RuCu2Al4 (I4/mmm)

RuCu2Al4 was derived from RhCu2Al4 (I4/mmm) by replacing Rh by Ru.

Method
r2SCAN: meta-GGA DFT (our DFT code), gave the structure
HSE06: hybrid DFT (our DFT code), at the r2SCAN geometry
PBEsol: plane-wave DFT (our DFT code), relaxed for itself
MACE-MPA-0: machine-learned potential, relaxed for itself

Computing times, on virtual CPUs of a shared Intel Xeon server
Method | k-points | One run
r2SCAN (our DFT code) | 8×8×8 | 54 s on 1 CPU
PBEsol (our DFT code) | 8×8×8 | 27 s on 1 CPU
MS1 (VASP) | 8×8×8 | not given
rSCAN (GPAW) | 8×8×8 | not given
HSE06 (our DFT code) | 7×7×7 | 45 s on 4 CPUs
MACE-MPA-0 | n/a | under 1 s on 1 CPU
One run is the wall time to compute the 7-atom cell from scratch, at fixed geometry with those k-points, plus any analysis of its bands, orbitals and charges, which differs between methods.

The resistivity is only the part that phonons cause in a perfect, ordered crystal, by the Boltzmann equation with harmonic phonons and no thermal expansion. In tests, half of 74 compounds measured 1.1 to 2 times r2SCAN's value, or 1.2 to 2.1 times PBEsol's, in part from their defects. A quarter measured more, carbides often several times as much, and a few about a third less than was computed. The mean over directions is the inverse of the mean conductivity, and is near a polycrystal's value. HSE06 tends to make a metal's bands too wide and its moments too large, so a GGA is often nearer to measurement. The density of states is a broadened average over interpolated bands, and can be 20% or more from the value at the Fermi level itself.

Structure
The crystal is tetragonal, I4/mmm (No. 139), with a = 5.682 Å, c = 6.264 Å. Its sites are Al 8f (1/4, 1/4, 1/4); Cu 4c (0, 1/2, 0); Ru 2a (0, 0, 0).

Properties
Property | r2SCAN | HSE06 | PBEsol | MACE-MPA-0
Formation energy (eV/atom) | −0.354 | n/a | −0.314 | −0.345
Volume per atom (Å³) | 14.45 | n/a | 14.39 | 14.70
Resistivity from phonons at 300 K (mean over directions), in μΩ cm | 28.8 | n/a | 33.0 | n/a
Bulk modulus (GPa) | n/a | n/a | 140 | 140
Density of states at E_F (states/eV per atom) | 0.45 | 0.35 | 0.48 | n/a
Shear modulus (GPa) | n/a | n/a | 68 | 65

It has no band gap in r2SCAN, and the states at the Fermi level are mainly Al p and Ru d. It has none in HSE06 either.

Stability
At 0 K, r2SCAN finds no imaginary vibration in a supercell of 56 atoms.